Relaxed structures: TiZn5

In TiZn5, a fraction x of the Ti atoms was replaced by Zr. Every composition used one cell of 12 atoms with 2 of these sites, and the atoms and the lattice relaxed.

TiZn5 (P2/m), relaxed in SOGGA (VASP):
{"group": "P2/m", "cell": {"a": 3.879, "b": 3.95, "c": 5.838, "beta": 109.3}, "sites": [["Ti", "1a", 0, 0, 0], ["Zn", "1e", 0.5, 0.5, 0], ["Zn", "2m", 0.3252, 0, 0.6507], ["Zn", "2n", 0.1632, 0.5, 0.3265]]}

TiZn5 (P2/m), relaxed in r2SCAN+D3(BJ)-ATM (our DFT code):
{"group": "P2/m", "cell": {"a": 3.894, "b": 3.97, "c": 5.859, "beta": 109.33}, "sites": [["Ti", "1a", 0, 0, 0], ["Zn", "1e", 0.5, 0.5, 0], ["Zn", "2m", 0.3248, 0, 0.6496], ["Zn", "2n", 0.1629, 0.5, 0.3258]]}

TiZn5 (P2/m), relaxed in HSE06 (our DFT code):
{"group": "P2/m", "cell": {"a": 3.959, "b": 4.037, "c": 5.958, "beta": 109.31}, "sites": [["Ti", "1a", 0, 0, 0], ["Zn", "1e", 0.5, 0.5, 0], ["Zn", "2m", 0.326, 0, 0.6521], ["Zn", "2n", 0.1607, 0.5, 0.3215]]}

TiZn5 (P2/m), relaxed in HISS (our DFT code):
{"group": "P2/m", "cell": {"a": 3.941, "b": 4.019, "c": 5.926, "beta": 109.31}, "sites": [["Ti", "1a", 0, 0, 0], ["Zn", "1e", 0.5, 0.5, 0], ["Zn", "2m", 0.3254, 0, 0.6513], ["Zn", "2n", 0.1607, 0.5, 0.3214]]}

ZrTiZn10 (C2/m), relaxed in SOGGA (VASP):
{"group": "C2/m", "cell": {"a": 7.897, "b": 8.048, "c": 5.867, "beta": 109.51}, "sites": [["Ti", "2b", 0, 0.5, 0], ["Zn", "4e", 0.25, 0.25, 0], ["Zn", "4i", 0.1573, 0.5, 0.6519], ["Zn", "4i", 0.1641, 0, 0.6367], ["Zn", "8j", 0.0831, 0.2566, 0.3309], ["Zr", "2a", 0, 0, 0]]}

ZrTiZn10 (C2/m), relaxed in r2SCAN+D3(BJ)-ATM (our DFT code):
{"group": "C2/m", "cell": {"a": 7.935, "b": 8.096, "c": 5.888, "beta": 109.51}, "sites": [["Ti", "2b", 0, 0.5, 0], ["Zn", "4e", 0.25, 0.25, 0], ["Zn", "4i", 0.1568, 0.5, 0.6511], ["Zn", "4i", 0.1638, 0, 0.6347], ["Zn", "8j", 0.083, 0.2571, 0.3304], ["Zr", "2a", 0, 0, 0]]}

ZrTiZn10 (C2/m), relaxed in HISS (our DFT code):
{"group": "C2/m", "cell": {"a": 8.053, "b": 8.197, "c": 5.946, "beta": 109.49}, "sites": [["Ti", "2b", 0, 0.5, 0], ["Zn", "4e", 0.25, 0.25, 0], ["Zn", "4i", 0.1578, 0.5, 0.6522], ["Zn", "4i", 0.1626, 0, 0.6343], ["Zn", "8j", 0.0824, 0.2594, 0.3254], ["Zr", "2a", 0, 0, 0]]}

ZrZn5 (P2/m), relaxed in SOGGA (VASP):
{"group": "P2/m", "cell": {"a": 3.995, "b": 4.08, "c": 5.933, "beta": 109.59}, "sites": [["Zn", "1e", 0.5, 0.5, 0], ["Zn", "2m", 0.3195, 0, 0.6389], ["Zn", "2n", 0.1681, 0.5, 0.3354], ["Zr", "1a", 0, 0, 0]]}

ZrZn5 (P2/m), relaxed in r2SCAN+D3(BJ)-ATM (our DFT code):
{"group": "P2/m", "cell": {"a": 4.017, "b": 4.107, "c": 5.957, "beta": 109.6}, "sites": [["Zn", "1e", 0.5, 0.5, 0], ["Zn", "2m", 0.3186, 0, 0.6373], ["Zn", "2n", 0.1682, 0.5, 0.3352], ["Zr", "1a", 0, 0, 0]]}
